Relaxed structures: PdSi

Biaxial strain was applied to PdSi in the (010) plane. Positive strain is tensile. The atoms and the rest of the lattice relaxed, so that the only stress is the imposed one.

PdSi (Pnma), +1.5% biaxial strain in the (010) plane, relaxed in PBEsol (VASP):
{"group": "Pnma", "cell": {"a": 5.627, "b": 3.358, "c": 6.179}, "sites": [["Pd", "4c", 0.0048, 0.25, 0.8094], ["Si", "4c", 0.1774, 0.25, 0.4305]]}

PdSi (Pnma), +3% biaxial strain in the (010) plane, relaxed in PBEsol (VASP):
{"group": "Pnma", "cell": {"a": 5.71, "b": 3.272, "c": 6.27}, "sites": [["Pd", "4c", 0.0043, 0.25, 0.8084], ["Si", "4c", 0.179, 0.25, 0.4346]]}

PdSi (Pnma), +4.5% biaxial strain in the (010) plane, relaxed in PBEsol (VASP):
{"group": "Pnma", "cell": {"a": 5.793, "b": 3.192, "c": 6.361}, "sites": [["Pd", "4c", 0.004, 0.25, 0.8076], ["Si", "4c", 0.18, 0.25, 0.4382]]}

PdSi (Pnma), +4.5% biaxial strain in the (010) plane, other dimensions held, relaxed in PBEsol (VASP):
{"group": "Pnma", "cell": {"a": 5.793, "b": 3.447, "c": 6.361}, "sites": [["Pd", "4c", 0.0013, 0.75, 0.1947], ["Si", "4c", 0.1827, 0.25, 0.4295]]}
